Relaxed structures: TiRhCoAl

In TiRhCoAl, every Co atom was replaced by Ni, Cu or Ir. Each began in the structure of TiRhCoAl, and the atoms and the lattice relaxed within its symmetry.

TiRhNiAl (P4mm), relaxed in PBEsol (our DFT code):
{"group": "P4mm", "cell": {"a": 2.955, "c": 6.045}, "sites": [["Al", "1a", 0, 0, 0.0115], ["Ni", "1b", 0.5, 0.5, 0.2446], ["Rh", "1b", 0.5, 0.5, 0.7535], ["Ti", "1a", 0, 0, 0.4904]]}

TiRhNiAl (P4mm), relaxed in PBE (VASP):
{"group": "P4mm", "cell": {"a": 2.992, "c": 6.101}, "sites": [["Al", "1a", 0, 0, 0.0113], ["Ni", "1b", 0.5, 0.5, 0.2444], ["Rh", "1b", 0.5, 0.5, 0.7538], ["Ti", "1a", 0, 0, 0.4905]]}

TiRhCuAl (P4mm), relaxed in PBEsol (our DFT code):
{"group": "P4mm", "cell": {"a": 2.911, "c": 6.441}, "sites": [["Al", "1a", 0, 0, 0.003], ["Cu", "1b", 0.5, 0.5, 0.233], ["Rh", "1b", 0.5, 0.5, 0.76], ["Ti", "1a", 0, 0, 0.5041]]}

TiRhCuAl (P4mm), relaxed in PBE (VASP):
{"group": "P4mm", "cell": {"a": 2.946, "c": 6.526}, "sites": [["Al", "1a", 0, 0, 0.0017], ["Cu", "1b", 0.5, 0.5, 0.2327], ["Rh", "1b", 0.5, 0.5, 0.7606], ["Ti", "1a", 0, 0, 0.5051]]}

TiRhIrAl (P4mm), unstable to distortion according to a learned potential, relaxed in PBE (VASP):
{"group": "P4mm", "cell": {"a": 3.135, "c": 5.894}, "sites": [["Al", "1a", 0, 0, 0.9967], ["Ir", "1b", 0.5, 0.5, 0.2496], ["Rh", "1b", 0.5, 0.5, 0.754], ["Ti", "1a", 0, 0, 0.4998]]}

TiRhIrAl (P4mm), held on the lattice of TiRhCoAl, relaxed in PBEsol (our DFT code):
{"group": "P4mm", "cell": {"a": 3.0, "c": 5.759}, "sites": [["Al", "1a", 0, 0, 0.9958], ["Ir", "1b", 0.5, 0.5, 0.2467], ["Rh", "1b", 0.5, 0.5, 0.755], ["Ti", "1a", 0, 0, 0.5025]]}

TiRhIrAl (P4mm), held on the lattice of TiRhCoAl, relaxed in PBE (VASP):
{"group": "P4mm", "cell": {"a": 3.036, "c": 5.813}, "sites": [["Al", "1a", 0, 0, 0.9961], ["Ir", "1b", 0.5, 0.5, 0.247], ["Rh", "1b", 0.5, 0.5, 0.755], ["Ti", "1a", 0, 0, 0.502]]}
